Relaxed structures: Mg3Au2Zn

In Mg3Au2Zn, every Mg atom was replaced by Al, Ag or Cd. Each began in the structure of Mg3Au2Zn, and the atoms and the lattice relaxed within its symmetry.

Mg3Au2Zn (P4/mmm), relaxed in BLYP (VASP):
{"group": "P4/mmm", "cell": {"a": 3.417, "c": 9.729}, "sites": [["Au", "2h", 0.5, 0.5, 0.1718], ["Mg", "1a", 0, 0, 0], ["Mg", "2g", 0, 0, 0.3295], ["Zn", "1d", 0.5, 0.5, 0.5]]}

Al3Au2Zn (P4/mmm), unstable to distortion according to a learned potential, relaxed in PBEsol (our DFT code):
{"group": "P4/mmm", "cell": {"a": 3.484, "c": 7.974}, "sites": [["Al", "1a", 0, 0, 0], ["Al", "2g", 0, 0, 0.3338], ["Au", "2h", 0.5, 0.5, 0.1767], ["Zn", "1d", 0.5, 0.5, 0.5]]}

Al3Au2Zn (P4/mmm), unstable to distortion according to a learned potential, relaxed in BLYP (VASP):
{"group": "P4/mmm", "cell": {"a": 3.702, "c": 8.034}, "sites": [["Al", "1a", 0, 0, 0], ["Al", "2g", 0, 0, 0.3307], ["Au", "2h", 0.5, 0.5, 0.1797], ["Zn", "1d", 0.5, 0.5, 0.5]]}

Ag3Au2Zn (P4/mmm), unstable to distortion according to a learned potential, relaxed in PBEsol (our DFT code):
{"group": "P4/mmm", "cell": {"a": 3.321, "c": 8.913}, "sites": [["Ag", "1a", 0, 0, 0], ["Ag", "2g", 0, 0, 0.3437], ["Au", "2h", 0.5, 0.5, 0.1719], ["Zn", "1d", 0.5, 0.5, 0.5]]}

Ag3Au2Zn (P4/mmm), unstable to distortion according to a learned potential, relaxed in BLYP (VASP):
{"group": "P4/mmm", "cell": {"a": 3.612, "c": 8.822}, "sites": [["Ag", "1a", 0, 0, 0], ["Ag", "2g", 0, 0, 0.3394], ["Au", "2h", 0.5, 0.5, 0.174], ["Zn", "1d", 0.5, 0.5, 0.5]]}

Cd3Au2Zn (P4/mmm), relaxed in PBEsol (our DFT code):
{"group": "P4/mmm", "cell": {"a": 3.524, "c": 8.754}, "sites": [["Au", "2h", 0.5, 0.5, 0.1728], ["Cd", "1a", 0, 0, 0], ["Cd", "2g", 0, 0, 0.3367], ["Zn", "1d", 0.5, 0.5, 0.5]]}

Cd3Au2Zn (P4/mmm), relaxed in BLYP (VASP) (doubtful: it relaxed to a cell whose proportions differ from the given one's by over 8%):
{"group": "P4/mmm", "cell": {"a": 3.949, "c": 8.551}, "sites": [["Au", "2h", 0.5, 0.5, 0.178], ["Cd", "1a", 0, 0, 0], ["Cd", "2g", 0, 0, 0.3335], ["Zn", "1d", 0.5, 0.5, 0.5]]}

Ag3Au2Zn (P4/mmm), held on the lattice of Mg3Au2Zn, relaxed in r2SCAN (our DFT code):
{"group": "P4/mmm", "cell": {"a": 3.305, "c": 9.585}, "sites": [["Ag", "1a", 0, 0, 0], ["Ag", "2g", 0, 0, 0.3479], ["Au", "2h", 0.5, 0.5, 0.1738], ["Zn", "1d", 0.5, 0.5, 0.5]]}

Ag3Au2Zn (P4/mmm), held on the lattice of Mg3Au2Zn, relaxed in PBEsol (our DFT code):
{"group": "P4/mmm", "cell": {"a": 3.311, "c": 9.452}, "sites": [["Ag", "1a", 0, 0, 0], ["Ag", "2g", 0, 0, 0.3461], ["Au", "2h", 0.5, 0.5, 0.1724], ["Zn", "1d", 0.5, 0.5, 0.5]]}

Ag3Au2Zn (P4/mmm), held on the lattice of Mg3Au2Zn, relaxed in BLYP (VASP):
{"group": "P4/mmm", "cell": {"a": 3.417, "c": 9.73}, "sites": [["Ag", "1a", 0, 0, 0], ["Ag", "2g", 0, 0, 0.3476], ["Au", "2h", 0.5, 0.5, 0.1735], ["Zn", "1d", 0.5, 0.5, 0.5]]}
